Relaxed structures: CoNiSi4

Biaxial strain was applied to CoNiSi4 in the (0001) plane. Positive strain is tensile. Indices refer to the conventional cell of the ordered crystal (R-3m). On the cubic axes of the simpler crystal in which Co and Ni aren't told apart, (0001) is of the type {111}. The atoms and the rest of the lattice relaxed, so that the only stress is the imposed one.

CoNiSi4 (R-3m), +3% biaxial strain in the (0001) plane, relaxed in PBEsol (Quantum ESPRESSO) (doubtful):
{"group": "R-3m", "cell": {"a": 3.882, "c": 18.163}, "sites": [["Co", "3a", 0, 0, 0], ["Ni", "3b", 0, 0, 0.5], ["Si", "6c", 0, 0, 0.1249], ["Si", "6c", 0, 0, 0.371]]}

CoNiSi4 (R-3m), +3% biaxial strain in the (0001) plane, other dimensions held, relaxed in PBEsol (Quantum ESPRESSO) (doubtful):
{"group": "R-3m", "cell": {"a": 3.882, "c": 18.48}, "sites": [["Co", "3a", 0, 0, 0], ["Ni", "3b", 0, 0, 0.5], ["Si", "6c", 0, 0, 0.1241], ["Si", "6c", 0, 0, 0.3718]]}
